Relaxed structures: MnGaGe

Biaxial strain was applied to MnGaGe in the (100) plane. Positive strain is tensile. Indices refer to the conventional cell of the ordered crystal (P4/nmm). The atoms and the rest of the lattice relaxed, so that the only stress is the imposed one.

MnGaGe (P4/nmm), -1% biaxial strain in the (100) plane, spin-polarized, relaxed in PBE (GPAW):
{"group": "Pmmn", "origin": 2, "cell": {"a": 3.903, "b": 3.987, "c": 5.815}, "sites": [["Ga", "2b", 0.25, 0.75, 0.2941], ["Ge", "2b", 0.25, 0.75, 0.7245], ["Mn", "2a", 0.25, 0.25, 0.9993]]}

MnGaGe (P4/nmm), -0.5% biaxial strain in the (100) plane, spin-polarized, relaxed in PBE (GPAW):
{"group": "Pmmn", "origin": 2, "cell": {"a": 3.923, "b": 3.964, "c": 5.844}, "sites": [["Ga", "2b", 0.25, 0.75, 0.2944], ["Ge", "2b", 0.25, 0.75, 0.7241], ["Mn", "2a", 0.25, 0.25, 0.9996]]}

MnGaGe (P4/nmm), +0.5% biaxial strain in the (100) plane, spin-polarized, relaxed in PBE (GPAW):
{"group": "Pmmn", "origin": 2, "cell": {"a": 3.926, "b": 3.963, "c": 5.903}, "sites": [["Ga", "2b", 0.25, 0.75, 0.2953], ["Ge", "2b", 0.25, 0.75, 0.7226], ["Mn", "2a", 0.25, 0.25, 0.9997]]}

MnGaGe (P4/nmm), +1% biaxial strain in the (100) plane, spin-polarized, relaxed in PBE (GPAW):
{"group": "Pmmn", "origin": 2, "cell": {"a": 3.91, "b": 3.982, "c": 5.932}, "sites": [["Ga", "2b", 0.25, 0.75, 0.2958], ["Ge", "2b", 0.25, 0.75, 0.7221], ["Mn", "2a", 0.25, 0.25, 0.9995]]}

MnGaGe (P4/nmm), +1% biaxial strain in the (100) plane, other dimensions held, spin-polarized, relaxed in PBE (GPAW):
{"group": "Pmmn", "origin": 2, "cell": {"a": 3.943, "b": 3.982, "c": 5.932}, "sites": [["Ga", "2b", 0.25, 0.75, 0.2955], ["Ge", "2b", 0.25, 0.75, 0.7222], ["Mn", "2a", 0.25, 0.25, 0.9998]]}
